Relaxed structures: Li2ClBr

Films of Li2ClBr with (11-20) faces were cut to different thicknesses. Each has the bulk's composition, and bare surfaces. The in-plane lattice was held at the bulk's, and all atoms relaxed.

Li2ClBr (P3m1), relaxed in PBEsol:
{"group": "P3m1", "cell": {"a": 4.008, "c": 6.403}, "sites": [["Br", "1b", "1/3", "2/3", 0.4986], ["Cl", "1a", 0, 0, 0.9951], ["Li", "1a", 0, 0, 0.3609], ["Li", "1b", "1/3", "2/3", 0.8954]]}

The (11-20) surface of Li2ClBr (P3m1), 4.0 Å film, relaxed in PBEsol (doubtful):
8
Lattice="6.4026 0 0 0 6.9429 0 0 0 15.0042" pbc="T T F"
Br 3.1 3.317 6.302
Cl 6.296 5.886 6.533
Li 4.14 5.402 6.996
Li 0.869 3.909 7.066
Li 0.869 0.438 7.938
Li 4.14 1.93 8.008
Cl 6.296 2.415 8.471
Br 3.1 6.788 8.703

The (11-20) surface of Li2ClBr (P3m1), 8.0 Å film, relaxed in PBEsol (doubtful):
16
Lattice="6.4026 0 0 0 6.9429 0 0 0 19.0125" pbc="T T F"
Br 3.214 3.358 6.277
Cl 6.391 5.799 6.59
Li 4.156 5.536 6.764
Li 0.896 3.744 6.92
Li 4.018 2.33 8.37
Li 0.604 0.045 8.469
Cl 6.375 2.348 8.541
Br 3.158 6.926 8.548
Li 0.604 3.516 10.544
Br 3.158 3.454 10.464
Cl 6.375 5.82 10.471
Li 4.018 5.802 10.642
Li 0.896 0.273 12.093
Li 4.156 2.065 12.248
Cl 6.391 2.328 12.423
Br 3.214 6.829 12.736

The (11-20) surface of Li2ClBr (P3m1), 12.0 Å film, relaxed in PBEsol (doubtful):
24
Lattice="6.4026 0 0 0 6.9429 0 0 0 23.0209" pbc="T T F"
Br 3.239 3.346 6.26
Cl 0.017 5.78 6.637
Li 4.18 5.528 6.723
Li 0.933 3.728 6.95
Li 4.042 2.331 8.362
Li 0.624 0.029 8.527
Br 3.174 6.933 8.483
Cl 6.394 2.335 8.57
Br 3.17 3.476 10.434
Li 4.031 5.813 10.54
Cl 6.381 5.8 10.522
Li 0.627 3.5 10.551
Li 0.627 0.029 12.47
Li 4.031 2.341 12.481
Cl 6.381 2.328 12.499
Br 3.17 0.005 12.587
Li 0.624 3.5 14.494
Br 3.174 3.462 14.538
Cl 6.394 5.807 14.45
Li 4.042 5.803 14.659
Li 0.933 0.257 16.071
Li 4.18 2.056 16.298
Cl 0.017 2.309 16.384
Br 3.239 6.817 16.761

The (11-20) surface of Li2ClBr (P3m1), 16.0 Å film, relaxed in PBEsol (doubtful):
32
Lattice="6.4026 0 0 0 6.9429 0 0 0 27.0293" pbc="T T F"
Br 3.254 3.336 6.254
Li 4.196 5.518 6.708
Cl 0.033 5.765 6.659
Li 0.955 3.717 6.97
Li 4.06 2.323 8.355
Li 0.639 0.019 8.548
Br 3.188 6.928 8.46
Cl 0.006 2.326 8.589
Br 3.181 3.474 10.42
Li 4.051 5.805 10.508
Li 0.638 3.497 10.57
Cl 6.397 5.798 10.552
Li 0.63 0.027 12.522
Br 3.17 0.019 12.524
Li 4.036 2.347 12.472
Cl 6.384 2.33 12.529
Li 0.63 3.498 14.508
Br 3.17 3.49 14.505
Cl 6.384 5.802 14.5
Li 4.036 5.818 14.558
Li 0.638 0.026 16.46
Li 4.051 2.334 16.522
Cl 6.397 2.327 16.478
Br 3.181 0.003 16.609
Cl 0.006 5.798 18.44
Li 0.639 3.49 18.482
Br 3.188 3.456 18.569
Li 4.06 5.794 18.674
Li 0.955 0.245 20.059
Li 4.196 2.047 20.321
Cl 0.033 2.294 20.37
Br 3.254 6.807 20.775
